Computed properties of Sr2SiO4 (I4/mmm)

Sr2SiO4 was built from Sr2SnO4 (I4/mmm) by replacing Sn by Si.

HSE06: hybrid DFT (VASP), gave the structure
r2SCAN: meta-GGA DFT (VASP), relaxed for itself
RPA@r2SCAN: random-phase approximation (VASP), at the HSE06 geometry

Computing times, on virtual CPUs of a shared Intel Xeon server
Method | k-points | One run
HSE06 (VASP) | 4×4×4 | 3.5 min on 12 CPUs
r2SCAN (VASP) | 7×7×7 | 2.6 min on 1 CPU
revTPSS (VASP) | 7×7×7 | 2.3 min on 1 CPU
DD-RSH-CAM (VASP) | 4×4×4 | 3.4 min on 8 CPUs
RPA@r2SCAN (VASP) | n/a | 49 min on 8 CPUs
One run is the wall time to compute the 7-atom cell from scratch, at fixed geometry with those k-points, plus any analysis of its bands, orbitals and charges, which differs between methods. One run of DD-RSH-CAM (VASP) leaves out the run for its permittivity. Semilocal runs correct the energies, forces and stresses of HSE06 (VASP) for a coarse k-mesh, and a single run's time leaves them out. The RPA's time for a cell covers about twenty starts of its program, on the primitive cell and several k-meshes, which count as one run.

The RPA's numerical error is about 5 meV per atom in a crystal with a clear gap and 15 in one without, or at times three times that, so it doesn't resolve smaller differences. The HSE06 k-mesh is coarse, which can put its gap about 0.05 eV off.

data_Sr2SiO4
_symmetry_space_group_name_H-M 'I4/mmm'
_symmetry_Int_Tables_number 139
_cell_length_a 3.703
_cell_length_b 3.703
_cell_length_c 12.244
_cell_angle_alpha 90
_cell_angle_beta 90
_cell_angle_gamma 90
loop_
_atom_site_label
_atom_site_fract_x
_atom_site_fract_y
_atom_site_fract_z
O1 0 0.5 0
O2 0 0 0.1461
Sr1 0 0 0.3558
Si1 0 0 0

Si has 6 O at 1.79 to 1.85 Å.

Property | HSE06 | r2SCAN | RPA@r2SCAN
Band gap (eV) | 5.83 | 4.68 | n/a
Formation energy (eV/atom) | −2.920 | −3.099 | −3.130
Volume per atom (Å³) | 11.99 | 12.05 | n/a
Harmonic-mean electron mass (m_e) | n/a | 0.541 | n/a
Harmonic-mean hole mass (m_e) | n/a | 1.12 | n/a

In HSE06 the gap is indirect; the valence edge is mainly O p; the conduction edge is mainly Sr d. BEEF-vdW in the program VASP disagrees on the harmonic-mean electron mass, giving 0.395 m_e. The hybrid DD-RSH-CAM in the program VASP disagrees on the band gap, giving 7.40 eV.

At 0 K, PBEsol in the program VASP finds no imaginary vibration at the zone centre.